Relaxed structures: Nb3VO8

In Nb3VO8, every V atom was replaced by Ti, Hf or Ta. Each began in the structure of Nb3VO8, and the atoms and the lattice relaxed within its symmetry.

Nb3TiO8 (Pmmm), unstable to distortion according to a learned potential, relaxed in PBEsol (VASP):
{"group": "Pmmm", "cell": {"a": 2.928, "b": 6.788, "c": 6.862}, "sites": [["Nb", "1a", 0, 0, 0], ["Nb", "1d", 0.5, 0, 0.5], ["Nb", "1g", 0, 0.5, 0.5], ["O", "2m", 0, 0.3008, 0], ["O", "2n", 0, 0.2078, 0.5], ["O", "2s", 0.5, 0, 0.2093], ["O", "2t", 0.5, 0.5, 0.2934], ["Ti", "1f", 0.5, 0.5, 0]]}

Nb3TaO8 (Pmmm), unstable to distortion according to a learned potential, relaxed in r2SCAN (VASP):
{"group": "Pmmm", "cell": {"a": 2.892, "b": 6.986, "c": 6.999}, "sites": [["Nb", "1a", 0, 0, 0], ["Nb", "1d", 0.5, 0, 0.5], ["Nb", "1g", 0, 0.5, 0.5], ["O", "2m", 0, 0.2909, 0], ["O", "2n", 0, 0.214, 0.5], ["O", "2s", 0.5, 0, 0.2129], ["O", "2t", 0.5, 0.5, 0.2838], ["Ta", "1f", 0.5, 0.5, 0]]}

Nb3TaO8 (Pmmm), unstable to distortion according to a learned potential, relaxed in PBEsol (VASP):
{"group": "Pmmm", "cell": {"a": 2.882, "b": 6.964, "c": 6.969}, "sites": [["Nb", "1a", 0, 0, 0], ["Nb", "1d", 0.5, 0, 0.5], ["Nb", "1g", 0, 0.5, 0.5], ["O", "2m", 0, 0.2912, 0], ["O", "2n", 0, 0.2123, 0.5], ["O", "2s", 0.5, 0, 0.2113], ["O", "2t", 0.5, 0.5, 0.2864], ["Ta", "1f", 0.5, 0.5, 0]]}

Nb3HfO8 (Pmmm), held on the lattice of Nb3VO8, relaxed in r2SCAN (VASP):
{"group": "Pmmm", "cell": {"a": 3.013, "b": 6.742, "c": 6.808}, "sites": [["Hf", "1f", 0.5, 0.5, 0], ["Nb", "1a", 0, 0, 0], ["Nb", "1d", 0.5, 0, 0.5], ["Nb", "1g", 0, 0.5, 0.5], ["O", "2m", 0, 0.2972, 0], ["O", "2n", 0, 0.2081, 0.5], ["O", "2s", 0.5, 0, 0.2075], ["O", "2t", 0.5, 0.5, 0.2981]]}

Nb3HfO8 (Pmmm), held on the lattice of Nb3VO8, relaxed in PBEsol (VASP):
{"group": "Pmmm", "cell": {"a": 2.943, "b": 6.75, "c": 6.813}, "sites": [["Hf", "1f", 0.5, 0.5, 0], ["Nb", "1a", 0, 0, 0], ["Nb", "1d", 0.5, 0, 0.5], ["Nb", "1g", 0, 0.5, 0.5], ["O", "2m", 0, 0.2949, 0], ["O", "2n", 0, 0.2094, 0.5], ["O", "2s", 0.5, 0, 0.2089], ["O", "2t", 0.5, 0.5, 0.297]]}
